Relaxed structures: Bi7SbS12

In Bi7SbS12, every S atom was replaced by Se or Te. Each began in the structure of Bi7SbS12, and the atoms and the lattice relaxed within its symmetry.

Bi7SbS12 (Pm), relaxed in r2SCAN+D3(BJ) (VASP):
{"group": "Pm", "cell": {"a": 11.085, "b": 3.968, "c": 11.343, "beta": 90.41}, "sites": [["Bi", "1a", 0.0311, 0, 0.3393], ["Bi", "1a", 0.6712, 0, 0.5158], ["Bi", "1a", 0.8218, 0, 0.0094], ["Bi", "1b", 0.1702, 0.5, 0.9912], ["Bi", "1b", 0.327, 0.5, 0.4841], ["Bi", "1b", 0.5364, 0.5, 0.1605], ["Bi", "1b", 0.9691, 0.5, 0.6589], ["S", "1a", 0.0589, 0, 0.8783], ["S", "1a", 0.1317, 0, 0.5483], ["S", "1a", 0.3731, 0, 0.0479], ["S", "1a", 0.4438, 0, 0.3754], ["S", "1a", 0.6967, 0, 0.2127], ["S", "1a", 0.8096, 0, 0.7138], ["S", "1b", 0.1928, 0.5, 0.2842], ["S", "1b", 0.3101, 0.5, 0.7926], ["S", "1b", 0.5575, 0.5, 0.6229], ["S", "1b", 0.6254, 0.5, 0.9491], ["S", "1b", 0.8731, 0.5, 0.4494], ["S", "1b", 0.9413, 0.5, 0.1192], ["Sb", "1a", 0.4593, 0, 0.8468]]}

Bi7SbSe12 (Pm), relaxed in rev-vdW-DF2 (VASP):
{"group": "Pm", "cell": {"a": 11.551, "b": 4.13, "c": 11.836, "beta": 90.26}, "sites": [["Bi", "1a", 0.038, 0, 0.3409], ["Bi", "1a", 0.6685, 0, 0.5088], ["Bi", "1a", 0.8256, 0, 0.0045], ["Bi", "1b", 0.1678, 0.5, 0.9962], ["Bi", "1b", 0.3304, 0.5, 0.4915], ["Bi", "1b", 0.5414, 0.5, 0.158], ["Bi", "1b", 0.9624, 0.5, 0.658], ["Sb", "1a", 0.4554, 0, 0.8463], ["Se", "1a", 0.0556, 0, 0.8735], ["Se", "1a", 0.1362, 0, 0.5551], ["Se", "1a", 0.3679, 0, 0.0535], ["Se", "1a", 0.4464, 0, 0.3713], ["Se", "1a", 0.7023, 0, 0.2176], ["Se", "1a", 0.8017, 0, 0.7188], ["Se", "1b", 0.1999, 0.5, 0.2801], ["Se", "1b", 0.3033, 0.5, 0.7861], ["Se", "1b", 0.5547, 0.5, 0.628], ["Se", "1b", 0.6312, 0.5, 0.9423], ["Se", "1b", 0.8672, 0.5, 0.4439], ["Se", "1b", 0.9441, 0.5, 0.1255]]}

Bi7SbTe12 (Pm), relaxed in rev-vdW-DF2 (VASP):
{"group": "Pm", "cell": {"a": 12.343, "b": 4.355, "c": 12.824, "beta": 90.12}, "sites": [["Bi", "1a", 0.0423, 0, 0.3486], ["Bi", "1a", 0.667, 0, 0.5114], ["Bi", "1a", 0.8282, 0, 0.0082], ["Bi", "1b", 0.1666, 0.5, 0.9924], ["Bi", "1b", 0.3321, 0.5, 0.4885], ["Bi", "1b", 0.5443, 0.5, 0.1501], ["Bi", "1b", 0.9578, 0.5, 0.6509], ["Sb", "1a", 0.4536, 0, 0.8527], ["Te", "1a", 0.0516, 0, 0.8697], ["Te", "1a", 0.14, 0, 0.5601], ["Te", "1a", 0.3634, 0, 0.0586], ["Te", "1a", 0.4507, 0, 0.3682], ["Te", "1a", 0.704, 0, 0.2177], ["Te", "1a", 0.7984, 0, 0.7194], ["Te", "1b", 0.2024, 0.5, 0.28], ["Te", "1b", 0.3012, 0.5, 0.7858], ["Te", "1b", 0.5498, 0.5, 0.6314], ["Te", "1b", 0.6359, 0.5, 0.9374], ["Te", "1b", 0.8621, 0.5, 0.4394], ["Te", "1b", 0.9483, 0.5, 0.1294]]}

Bi7SbSe12 (Pm), held on the lattice of Bi7SbS12, relaxed in r2SCAN+D3(BJ) (VASP):
{"group": "Pm", "cell": {"a": 11.086, "b": 3.968, "c": 11.341, "beta": 90.41}, "sites": [["Bi", "1a", 0.0356, 0, 0.331], ["Bi", "1a", 0.6701, 0, 0.4981], ["Bi", "1a", 0.8233, 0, 0.9934], ["Bi", "1b", 0.1695, 0.5, 0.0071], ["Bi", "1b", 0.3298, 0.5, 0.5039], ["Bi", "1b", 0.5394, 0.5, 0.1681], ["Bi", "1b", 0.9653, 0.5, 0.6681], ["Sb", "1a", 0.4568, 0, 0.8362], ["Se", "1a", 0.0573, 0, 0.8727], ["Se", "1a", 0.135, 0, 0.5547], ["Se", "1a", 0.3697, 0, 0.0514], ["Se", "1a", 0.4435, 0, 0.37], ["Se", "1a", 0.7087, 0, 0.2216], ["Se", "1a", 0.7956, 0, 0.7222], ["Se", "1b", 0.2066, 0.5, 0.2767], ["Se", "1b", 0.2969, 0.5, 0.7809], ["Se", "1b", 0.558, 0.5, 0.63], ["Se", "1b", 0.6281, 0.5, 0.9421], ["Se", "1b", 0.8689, 0.5, 0.445], ["Se", "1b", 0.9419, 0.5, 0.1268]]}

Bi7SbSe12 (Pm), held on the lattice of Bi7SbS12, relaxed in rev-vdW-DF2 (VASP):
{"group": "Pm", "cell": {"a": 11.071, "b": 3.988, "c": 11.27, "beta": 90.39}, "sites": [["Bi", "1a", 0.0358, 0, 0.3282], ["Bi", "1a", 0.6697, 0, 0.4913], ["Bi", "1a", 0.8244, 0, 0.9878], ["Bi", "1b", 0.1704, 0.5, 0.0123], ["Bi", "1b", 0.3298, 0.5, 0.5108], ["Bi", "1b", 0.5391, 0.5, 0.1711], ["Bi", "1b", 0.9646, 0.5, 0.6712], ["Sb", "1a", 0.4584, 0, 0.8324], ["Se", "1a", 0.0592, 0, 0.871], ["Se", "1a", 0.1344, 0, 0.557], ["Se", "1a", 0.37, 0, 0.0529], ["Se", "1a", 0.4404, 0, 0.3685], ["Se", "1a", 0.7116, 0, 0.2228], ["Se", "1a", 0.7917, 0, 0.7227], ["Se", "1b", 0.2099, 0.5, 0.2765], ["Se", "1b", 0.294, 0.5, 0.7798], ["Se", "1b", 0.5602, 0.5, 0.6319], ["Se", "1b", 0.6282, 0.5, 0.9403], ["Se", "1b", 0.8682, 0.5, 0.4432], ["Se", "1b", 0.9401, 0.5, 0.1285]]}
